Relaxed structures: ZnSiO3

In ZnSiO3, one Si atom in 8 was replaced by Ga, Ge or Sb. All runs used one cell of 40 atoms, in which the atoms and the lattice relaxed.

ZnSiO3 (Ibam), relaxed in HSE06:
{"group": "Ibam", "cell": {"a": 9.399, "b": 10.899, "c": 5.47}, "sites": [["O", "8f", 0.2441, 0.5, 0.25], ["O", "8j", 0.1072, 0.1599, 0], ["O", "8j", 0.1077, 0.3327, 0.5], ["Si", "8j", 0.2473, 0.4192, 0.5], ["Zn", "8g", 0, 0.2466, 0.25]]}

Ga substituting for Si in ZnSiO3 (Ibam), 1 in 8, spin-polarized, relaxed in HSE06:
40
Lattice="-2.8969 -5.5564 -4.5405 -5.3734 5.558 0.3558 7.8579 5.5692 -5.2752" pbc="T T T"
O 0.489 3.801 -9.1
Zn 4.37 2.692 -8.585
Si 1.687 4.69 -8.463
O 2.899 3.782 -7.88
O -2.534 3.864 -7.46
O 1.064 5.554 -7.218
O 0.919 -0.093 -6.988
O 4.596 1.767 -6.905
O -0.724 1.957 -6.669
Zn 3.177 2.901 -6.162
Zn 3.086 8.266 -6.16
Si 0.427 6.408 -5.971
Si 0.396 1.042 -5.938
Zn -2.246 2.819 -5.836
Si -4.925 0.858 -5.654
O 1.661 1.933 -5.458
O 1.596 7.344 -5.352
O -3.715 1.766 -5.078
O -0.173 5.482 -4.766
O 5.011 5.889 -4.809
O -0.29 0.462 -4.606
O 3.369 3.844 -4.474
O -5.551 0.028 -4.397
O -1.917 -2.049 -4.14
O -2.012 3.715 -4.122
Si 4.484 4.773 -3.753
Zn 1.835 8.477 -3.768
Zn 1.893 2.798 -3.739
Si -0.803 4.616 -3.533
Ga -0.88 -0.712 -3.424
Zn -3.448 2.636 -3.374
O 0.377 3.697 -2.913
O -5.027 3.538 -2.641
O -1.414 5.5 -2.31
O 2.152 1.743 -2.109
O -1.668 -0.307 -1.867
O -3.25 1.793 -1.653
Zn 0.626 2.623 -1.308
Si -2.149 0.87 -0.898
O -0.879 1.776 -0.451

Ga substituting for Si in ZnSiO3 (Ibam), 1 in 8, spin-polarized, relaxed in PBEsol:
40
Lattice="-2.9354 -5.4592 -4.5651 -5.4118 5.4641 0.3325 7.8964 5.4799 -5.2717" pbc="T T T"
O 0.455 3.758 -9.113
Zn 4.365 2.668 -8.644
Si 1.691 4.609 -8.48
O 2.869 3.653 -7.887
O -2.577 3.794 -7.497
O 1.099 5.485 -7.232
O 0.833 -0.16 -7.004
O 4.61 1.745 -6.954
O -0.749 1.949 -6.708
Zn 3.169 2.797 -6.181
Si 0.339 0.993 -5.95
Si 0.441 6.352 -6.009
Zn -2.274 2.772 -5.863
Si -4.966 0.872 -5.676
O 1.654 1.837 -5.469
O 1.61 7.317 -5.411
O -3.783 1.828 -5.09
O -0.133 5.448 -4.772
O 4.964 5.79 -4.813
O -0.397 0.472 -4.615
O 3.38 3.686 -4.481
O -5.549 0.01 -4.418
O -2.088 -1.947 -4.241
O -2.014 3.695 -4.178
Si 4.476 4.652 -3.757
Zn 1.837 8.353 -3.786
Zn 1.888 2.674 -3.747
Si -0.785 4.563 -3.559
Ga -0.918 -0.795 -3.447
Zn -3.47 2.695 -3.381
O 0.382 3.603 -2.957
O -4.902 3.662 -2.591
O -1.373 5.449 -2.319
O 2.139 1.703 -2.086
O -1.76 -0.413 -1.874
O -3.28 1.76 -1.691
Zn 0.592 2.596 -1.316
Si -2.199 0.809 -0.924
Zn -4.772 2.756 -0.931
O -0.885 1.665 -0.467

Ga substituting for Si in ZnSiO3 (Ibam), 1 in 8, spin-polarized, relaxed in r2SCAN:
40
Lattice="-2.8922 -5.5107 -4.5332 -5.363 5.5134 0.3528 7.8422 5.5264 -5.2685" pbc="T T T"
O 0.487 3.778 -9.096
Zn 4.368 2.676 -8.594
Si 1.695 4.651 -8.457
O 2.895 3.729 -7.874
O -2.521 3.844 -7.451
O 1.082 5.512 -7.211
O 0.875 -0.149 -6.941
O 4.587 1.751 -6.918
O -0.719 1.944 -6.674
Zn 3.174 2.865 -6.16
Si 0.44 6.368 -5.976
Si 0.375 1.018 -5.913
Zn -2.232 2.798 -5.833
Si -4.907 0.864 -5.645
O 1.667 1.887 -5.454
O 1.607 7.314 -5.365
O -3.709 1.786 -5.067
O -0.149 5.453 -4.762
O 4.962 5.876 -4.77
O -0.337 0.499 -4.565
O 3.362 3.793 -4.475
O -5.517 0.028 -4.39
O -1.968 -2.001 -4.172
O -2.003 3.705 -4.132
Zn 1.831 8.421 -3.775
Zn 1.889 2.75 -3.742
Si 4.459 4.73 -3.734
Si -0.787 4.591 -3.534
Ga -0.9 -0.723 -3.401
Zn -3.434 2.654 -3.365
O 0.385 3.659 -2.92
O -4.954 3.574 -2.617
O -1.387 5.474 -2.309
O 2.139 1.728 -2.103
O -1.711 -0.387 -1.825
O -3.243 1.764 -1.665
Zn 0.613 2.609 -1.312
Si -2.163 0.834 -0.887
Zn -4.751 2.712 -0.906
O -0.866 1.713 -0.457

Sb substituting for Si in ZnSiO3 (Ibam), 1 in 8, spin-polarized, relaxed in HSE06:
40
Lattice="-2.8999 -5.3579 -4.6242 -5.4427 5.3577 0.4051 7.9953 5.3685 -5.4527" pbc="T T T"
O 0.543 3.617 -9.224
Zn 4.426 2.643 -8.824
Si 1.743 4.52 -8.621
O 2.934 3.611 -8.011
O -2.514 3.641 -7.622
O 1.148 0.156 -7.455
O 1.11 5.376 -7.368
O 4.699 1.738 -7.113
O -0.732 1.82 -6.695
Zn 3.203 2.705 -6.302
Zn 3.215 8.006 -6.283
Si 0.514 0.915 -6.2
Si 0.47 6.21 -6.104
Zn -2.282 2.722 -5.919
Si -4.975 0.835 -5.694
O 1.654 1.814 -5.486
O 1.674 7.102 -5.488
O 0.036 -0.325 -5.266
O -3.764 1.733 -5.093
O 5.164 5.624 -5.048
O -0.163 5.362 -4.843
O 3.455 3.635 -4.599
O -5.611 -0.003 -4.429
O -2.125 -1.749 -4.228
O -1.996 3.606 -4.204
Si 4.627 4.56 -3.976
Zn 1.947 2.716 -3.777
Zn 1.907 8.069 -3.804
Si -0.8 4.511 -3.593
Sb -0.839 -0.546 -3.525
Zn -3.509 2.683 -3.393
O 0.395 3.598 -2.992
O -4.95 3.613 -2.502
O -1.438 5.348 -2.329
O 2.16 1.727 -2.093
O -1.731 -0.484 -1.763
O -3.257 1.734 -1.698
Zn 0.64 2.677 -1.291
Si -2.155 0.843 -0.921
O -0.873 1.727 -0.488
